Sn5Ge2Pb3 (Imm2)

This crystal was built from Sn5Ge2Si3 (Imm2; itself made from Si by substitution) by replacing Si by Pb.

The DFT code relaxed the cell in r2SCAN, with the DFT code's soft PAW datasets, plane waves to 500 eV, Gaussian smearing of 0.1 eV. A copy was also relaxed with the machine-learned potential MACE-MPA-0 and the hybrid HISS.

Computing times, on virtual CPUs of a shared Intel Xeon server
Method | k-points | One run
r2SCAN | 6×6×6 | 2.5 min on 2 CPUs
HSE06 | 6×6×6 | 2.7 min on 16 CPUs
HISS | 6×6×6 | 3.4 min on 12 CPUs
MACE-MPA-0 | n/a | under 1 s on 1 CPU
One run is the wall time to compute the 10-atom cell from scratch, at fixed geometry with those k-points, plus any analysis of its bands, orbitals and charges, which differs between methods.

HISS tends to make a metal's bands too wide and its moments too large, so a GGA is often nearer to measurement. HISS is a doubly range-separated hybrid on PBE, with exact exchange only at middle range. The density of states is a broadened average over interpolated bands, and can be 20% or more from the value at the Fermi level itself.

{"space_group": "Imm2 (No. 44)", "abc_angstrom": [4.575, 4.579, 33.017], "angles": [90, 90, 90], "sites": [["Pb", "2b", 0.5, 0, 0.4459], ["Pb", "2a", 0, 0, 0.8893], ["Pb", "2a", 0, 0, 0.5032], ["Ge", "2b", 0.5, 0, 0.2531], ["Ge", "2a", 0, 0, 0.2912], ["Sn", "2b", 0, 0.5, 0.1583], ["Sn", "2a", 0, 0, 0.1077], ["Sn", "2a", 0, 0, 0.7089], ["Sn", "2b", 0, 0.5, 0.3354], ["Sn", "2b", 0.5, 0, 0.057]]}

At 0 K, r2SCAN finds no imaginary vibration at the zone centre, though PBEsol in a DFT program finds a vibration that is very soft or unstable. In r2SCAN it is unstable against its elements.

Formation energy (eV/atom): r2SCAN gives 0.125, MACE-MPA-0 gives 0.136
Volume per atom (Å³): r2SCAN gives 34.58, MACE-MPA-0 gives 35.06, HISS gives 33.61
Bulk modulus (GPa): MACE-MPA-0 gives 33
Density of states at E_F (states/eV per atom): r2SCAN gives 0.18, HISS gives 0.12

It has no band gap in r2SCAN, and the states at the Fermi level are mainly Pb p and Sn p. It has none in HSE06 or HISS either.